Relaxed structures: Ag2Ga2GeO6

In Ag2Ga2GeO6 at 9 GPa, every Ag atom was replaced by K, Cu or Au. Each began in the structure of Ag2Ga2GeO6, and the atoms and the lattice relaxed at 9 GPa within its symmetry.

Ag2Ga2GeO6 (C2/m), at 9 GPa, relaxed in HSE06 (our DFT code):
{"group": "C2/m", "cell": {"a": 4.983, "b": 8.642, "c": 5.907, "beta": 91.37}, "sites": [["Ag", "4g", 0, 0.1659, 0], ["Ga", "4h", 0, 0.337, 0.5], ["Ge", "2c", 0, 0, 0.5], ["O", "4i", 0.1881, 0.5, 0.6678], ["O", "8j", 0.1632, 0.1624, 0.67]]}

Ag2Ga2GeO6 (C2/m), at 9 GPa, relaxed in optPBE-vdW (VASP):
{"group": "C2/m", "cell": {"a": 5.051, "b": 8.753, "c": 5.996, "beta": 90.54}, "sites": [["Ag", "4g", 0, 0.1663, 0], ["Ga", "4h", 0, 0.3377, 0.5], ["Ge", "2c", 0, 0, 0.5], ["O", "4i", 0.1811, 0.5, 0.3296], ["O", "8j", 0.1573, 0.1627, 0.3299]]}

K2Ga2GeO6 (C2/m), at 9 GPa, relaxed in HSE06 (our DFT code):
{"group": "C2/m", "cell": {"a": 5.02, "b": 8.67, "c": 6.223, "beta": 106.36}, "sites": [["Ga", "4h", 0, 0.3343, 0.5], ["Ge", "2c", 0, 0, 0.5], ["K", "4g", 0, 0.1695, 0], ["O", "4i", 0.2381, 0.5, 0.6684], ["O", "8j", 0.2192, 0.1604, 0.6692]]}

K2Ga2GeO6 (C2/m), at 9 GPa, relaxed in PBEsol (our DFT code):
{"group": "C2/m", "cell": {"a": 5.026, "b": 8.684, "c": 6.182, "beta": 106.5}, "sites": [["Ga", "4h", 0, 0.3343, 0.5], ["Ge", "2c", 0, 0, 0.5], ["K", "4g", 0, 0.1698, 0], ["O", "4i", 0.2382, 0.5, 0.672], ["O", "8j", 0.2211, 0.1606, 0.6726]]}

K2Ga2GeO6 (C2/m), at 9 GPa, relaxed in r2SCAN (our DFT code):
{"group": "C2/m", "cell": {"a": 5.019, "b": 8.673, "c": 6.219, "beta": 106.39}, "sites": [["Ga", "4h", 0, 0.3344, 0.5], ["Ge", "2c", 0, 0, 0.5], ["K", "4g", 0, 0.1696, 0], ["O", "4i", 0.2377, 0.5, 0.6694], ["O", "8j", 0.22, 0.1605, 0.6701]]}

K2Ga2GeO6 (C2/m), at 9 GPa, relaxed in optPBE-vdW (VASP):
{"group": "C2/m", "cell": {"a": 5.094, "b": 8.803, "c": 6.259, "beta": 106.53}, "sites": [["Ga", "4h", 0, 0.3345, 0.5], ["Ge", "2c", 0, 0, 0.5], ["K", "4g", 0, 0.1698, 0], ["O", "4i", 0.238, 0.5, 0.6718], ["O", "8j", 0.221, 0.1602, 0.6721]]}

Cu2Ga2GeO6 (C2/m), at 9 GPa, relaxed in HSE06 (our DFT code):
{"group": "C2/m", "cell": {"a": 4.985, "b": 8.656, "c": 5.8, "beta": 103.43}, "sites": [["Cu", "4g", 0, 0.1649, 0], ["Ga", "4h", 0, 0.3388, 0.5], ["Ge", "2c", 0, 0, 0.5], ["O", "4i", 0.1385, 0.5, 0.3278], ["O", "8j", 0.1102, 0.1636, 0.3231]]}

Cu2Ga2GeO6 (C2/m), at 9 GPa, relaxed in PBEsol (our DFT code):
{"group": "C2/m", "cell": {"a": 4.988, "b": 8.661, "c": 5.762, "beta": 103.17}, "sites": [["Cu", "4g", 0, 0.1653, 0], ["Ga", "4h", 0, 0.3395, 0.5], ["Ge", "2c", 0, 0, 0.5], ["O", "4i", 0.1383, 0.5, 0.3232], ["O", "8j", 0.1114, 0.1644, 0.3208]]}

Cu2Ga2GeO6 (C2/m), at 9 GPa, relaxed in r2SCAN (our DFT code):
{"group": "C2/m", "cell": {"a": 4.979, "b": 8.647, "c": 5.794, "beta": 103.78}, "sites": [["Cu", "4g", 0, 0.1651, 0], ["Ga", "4h", 0, 0.3391, 0.5], ["Ge", "2c", 0, 0, 0.5], ["O", "4i", 0.1365, 0.5, 0.3256], ["O", "8j", 0.1091, 0.1639, 0.3223]]}

Cu2Ga2GeO6 (C2/m), at 9 GPa, relaxed in optPBE-vdW (VASP):
{"group": "C2/m", "cell": {"a": 5.051, "b": 8.776, "c": 5.871, "beta": 103.68}, "sites": [["Cu", "4g", 0, 0.165, 0], ["Ga", "4h", 0, 0.3394, 0.5], ["Ge", "2c", 0, 0, 0.5], ["O", "4i", 0.1365, 0.5, 0.3237], ["O", "8j", 0.1098, 0.164, 0.3223]]}

Au2Ga2GeO6 (C2/m), at 9 GPa, relaxed in HSE06 (our DFT code):
{"group": "C2/m", "cell": {"a": 5.009, "b": 8.71, "c": 6.221, "beta": 103.91}, "sites": [["Au", "4g", 0, 0.1659, 0], ["Ga", "4h", 0, 0.3394, 0.5], ["Ge", "2c", 0, 0, 0.5], ["O", "4i", 0.1387, 0.5, 0.3422], ["O", "8j", 0.1082, 0.1642, 0.3358]]}

Au2Ga2GeO6 (C2/m), at 9 GPa, relaxed in PBEsol (our DFT code):
{"group": "C2/m", "cell": {"a": 5.005, "b": 8.701, "c": 6.202, "beta": 103.65}, "sites": [["Au", "4g", 0, 0.1661, 0], ["Ga", "4h", 0, 0.34, 0.5], ["Ge", "2c", 0, 0, 0.5], ["O", "4i", 0.138, 0.5, 0.3378], ["O", "8j", 0.1096, 0.1649, 0.3343]]}

Au2Ga2GeO6 (C2/m), at 9 GPa, relaxed in r2SCAN (our DFT code):
{"group": "C2/m", "cell": {"a": 5.0, "b": 8.694, "c": 6.229, "beta": 103.77}, "sites": [["Au", "4g", 0, 0.166, 0], ["Ga", "4h", 0, 0.3396, 0.5], ["Ge", "2c", 0, 0, 0.5], ["O", "4i", 0.1381, 0.5, 0.3402], ["O", "8j", 0.1093, 0.1644, 0.3359]]}

Au2Ga2GeO6 (C2/m), at 9 GPa, relaxed in optPBE-vdW (VASP):
{"group": "C2/m", "cell": {"a": 5.07, "b": 8.823, "c": 6.309, "beta": 104.05}, "sites": [["Au", "4g", 0, 0.1659, 0], ["Ga", "4h", 0, 0.3399, 0.5], ["Ge", "2c", 0, 0, 0.5], ["O", "4i", 0.1366, 0.5, 0.338], ["O", "8j", 0.1086, 0.1645, 0.3357]]}
